Relaxed structures: SrZrPdTe3

Films of SrZrPdTe3 with (010) faces were cut to different thicknesses. Each has the bulk's composition, and bare surfaces. Indices refer to the conventional cell of the ordered crystal (P21/m). The in-plane lattice was held at the bulk's, and all atoms relaxed.

The (010) surface of SrZrPdTe3 (P21/m), 4.1 Å film, relaxed in r2SCAN (VASP):
12
Lattice="10.4731 -0.0337 0 -2.465 7.7733 0 0 0 15.0521" pbc="T T F"
Te 5.79 3.472 5.547
Te 3.569 6.872 5.807
Te -0.972 6.188 6.745
Pd 8.116 3.698 6.811
Zr 6.389 1.469 7.264
Sr 1.718 1.744 7.47
Sr 6.29 5.995 7.582
Zr 1.62 6.27 7.788
Pd -0.108 4.042 8.241
Te 8.98 1.551 8.307
Te 4.439 0.867 9.245
Te 2.218 4.268 9.505

The (010) surface of SrZrPdTe3 (P21/m), 4.1 Å film, relaxed in PBEsol (GPAW):
12
Lattice="10.3175 -0.0141 0 -2.4143 7.6179 0 0 0 15.0521" pbc="T T F"
Te 5.687 3.444 5.559
Te 3.516 6.724 5.799
Pd 8.001 3.664 6.793
Te -0.962 6.061 6.792
Zr 6.285 1.441 7.258
Sr 1.736 1.725 7.405
Sr 6.167 5.879 7.647
Zr 1.618 6.163 7.794
Te 8.865 1.543 8.26
Pd -0.097 3.94 8.259
Te 4.387 0.88 9.254
Te 2.216 4.16 9.493

The (010) surface of SrZrPdTe3 (P21/m), 6.2 Å film, relaxed in r2SCAN (VASP):
18
Lattice="10.4731 -0.0337 0 -2.465 7.7733 0 0 0 17.1042" pbc="T T F"
Te -0.656 5.232 5.756
Te 4.069 7.26 6.188
Sr 0.958 2.446 6.411
Te 5.796 3.267 6.353
Zr 1.574 6.41 6.96
Pd 8.324 3.306 7.106
Te 3.283 0.867 8.552
Te 9.323 1.272 8.552
Zr 6.385 1.589 8.552
Te 2.652 4.345 8.552
Pd -0.117 4.701 8.552
Sr 6.008 5.69 8.552
Pd 8.324 3.306 9.998
Zr 1.574 6.41 10.144
Sr 0.958 2.446 10.693
Te 5.796 3.267 10.751
Te 4.069 7.26 10.916
Te -0.656 5.232 11.348

The (010) surface of SrZrPdTe3 (P21/m), 6.2 Å film, relaxed in PBEsol (GPAW):
18
Lattice="10.3175 -0.0141 0 -2.4143 7.6179 0 0 0 17.1042" pbc="T T F"
Te -0.708 5.167 5.864
Te 4.1 7.054 6.273
Sr 0.985 2.449 6.43
Te 5.621 3.153 6.379
Zr 1.55 6.345 6.996
Pd 8.133 3.246 7.093
Te 3.213 0.933 8.552
Te 9.201 1.307 8.552
Zr 6.283 1.481 8.552
Te 2.659 4.312 8.552
Pd -0.132 4.581 8.552
Sr 6.201 5.542 8.552
Pd 8.133 3.246 10.011
Zr 1.55 6.345 10.108
Sr 0.985 2.449 10.674
Te 5.621 3.153 10.726
Te 4.1 7.054 10.832
Te -0.708 5.167 11.24

The (010) surface of SrZrPdTe3 (P21/m), 8.2 Å film, relaxed in r2SCAN (VASP):
24
Lattice="10.4731 -0.0337 0 -2.465 7.7733 0 0 0 19.1563" pbc="T T F"
Te -0.366 5.207 5.626
Te 6.184 3.182 5.986
Te 4.152 6.839 6.318
Sr 1.347 2.484 6.627
Pd 8.684 3.292 6.947
Zr 1.607 6.232 7.283
Sr 6.923 5.727 7.935
Zr 6.62 1.46 8.056
Te 3.569 0.789 8.57
Te 9.48 1.39 8.569
Pd -0.223 4.714 8.86
Te 2.377 4.31 9.135
Te 5.631 3.429 10.021
Pd 8.231 3.025 10.296
Te -1.472 6.35 10.587
Te 4.44 6.95 10.586
Zr 1.388 6.28 11.1
Sr 1.085 2.013 11.221
Zr 6.401 1.508 11.873
Pd -0.676 4.447 12.209
Sr 6.661 5.255 12.529
Te 3.856 0.901 12.838
Te 1.824 4.557 13.171
Te 8.374 2.532 13.531

The (010) surface of SrZrPdTe3 (P21/m), 8.2 Å film, relaxed in PBEsol (GPAW):
24
Lattice="10.3175 -0.0141 0 -2.4143 7.6179 0 0 0 19.1563" pbc="T T F"
Te -0.411 5.122 5.713
Te 6.004 3.113 6.07
Te 4.122 6.7 6.355
Sr 1.317 2.428 6.659
Pd 8.502 3.209 6.958
Zr 1.605 6.125 7.308
Sr 6.839 5.629 7.958
Zr 6.51 1.417 8.143
Te 9.341 1.412 8.636
Te 3.507 0.776 8.668
Pd -0.2 4.521 8.833
Te 2.398 4.215 9.125
Te 5.505 3.389 10.031
Pd 8.103 3.082 10.323
Te -1.438 6.192 10.521
Te 4.396 6.828 10.488
Zr 1.393 6.187 11.013
Sr 1.064 1.975 11.199
Zr 6.299 1.479 11.848
Pd -0.599 4.395 12.198
Sr 6.586 5.176 12.497
Te 3.781 0.904 12.801
Te 1.9 4.491 13.086
Te 8.314 2.482 13.444
